Relaxed structures: AlB2N3

In AlB2N3, every Al atom was replaced by Sc, In or Sb. Each began in the structure of AlB2N3, and the atoms and the lattice relaxed within its symmetry.

AlB2N3 (P-6m2), unstable to distortion according to a learned potential, relaxed in rev-vdW-DF2 (VASP):
{"group": "P-6m2", "cell": {"a": 2.771, "c": 19.257}, "sites": [["Al", "1a", 0, 0, 0], ["Al", "1f", "2/3", "1/3", 0.5], ["B", "2g", 0, 0, 0.3318], ["B", "2i", "2/3", "1/3", 0.1648], ["N", "1b", 0, 0, 0.5], ["N", "1c", "1/3", "2/3", 0], ["N", "2g", 0, 0, 0.1649], ["N", "2h", "1/3", "2/3", 0.3315]]}

ScB2N3 (P-6m2), unstable to distortion according to a learned potential, relaxed in rev-vdW-DF2 (VASP):
{"group": "P-6m2", "cell": {"a": 2.995, "c": 16.381}, "sites": [["B", "2g", 0, 0, 0.3291], ["B", "2i", "2/3", "1/3", 0.1518], ["N", "1b", 0, 0, 0.5], ["N", "1c", "1/3", "2/3", 0], ["N", "2g", 0, 0, 0.1554], ["N", "2h", "1/3", "2/3", 0.3304], ["Sc", "1a", 0, 0, 0], ["Sc", "1f", "2/3", "1/3", 0.5]]}

InB2N3 (P-6m2), unstable to distortion according to a learned potential, relaxed in rev-vdW-DF2 (VASP):
{"group": "P-6m2", "cell": {"a": 3.067, "c": 18.755}, "sites": [["B", "2g", 0, 0, 0.3391], ["B", "2i", "2/3", "1/3", 0.1765], ["In", "1a", 0, 0, 0], ["In", "1f", "2/3", "1/3", 0.5], ["N", "1b", 0, 0, 0.5], ["N", "1c", "1/3", "2/3", 0], ["N", "2g", 0, 0, 0.1763], ["N", "2h", "1/3", "2/3", 0.3389]]}

SbB2N3 (P-6m2), unstable to distortion according to a learned potential, relaxed in rev-vdW-DF2 (VASP):
{"group": "P-6m2", "cell": {"a": 3.193, "c": 14.13}, "sites": [["B", "2g", 0, 0, 0.3061], ["B", "2i", "2/3", "1/3", 0.1636], ["N", "1b", 0, 0, 0.5], ["N", "1c", "1/3", "2/3", 0], ["N", "2g", 0, 0, 0.1992], ["N", "2h", "1/3", "2/3", 0.3422], ["Sb", "1a", 0, 0, 0], ["Sb", "1f", "2/3", "1/3", 0.5]]}

SbB2N3 (P-6m2), held on the lattice of AlB2N3, relaxed in rev-vdW-DF2 (VASP):
{"group": "P-6m2", "cell": {"a": 2.771, "c": 19.257}, "sites": [["B", "2g", 0, 0, 0.329], ["B", "2i", "2/3", "1/3", 0.1798], ["N", "1b", 0, 0, 0.5], ["N", "1c", "1/3", "2/3", 0], ["N", "2g", 0, 0, 0.1818], ["N", "2h", "1/3", "2/3", 0.3301], ["Sb", "1a", 0, 0, 0], ["Sb", "1f", "2/3", "1/3", 0.5]]}
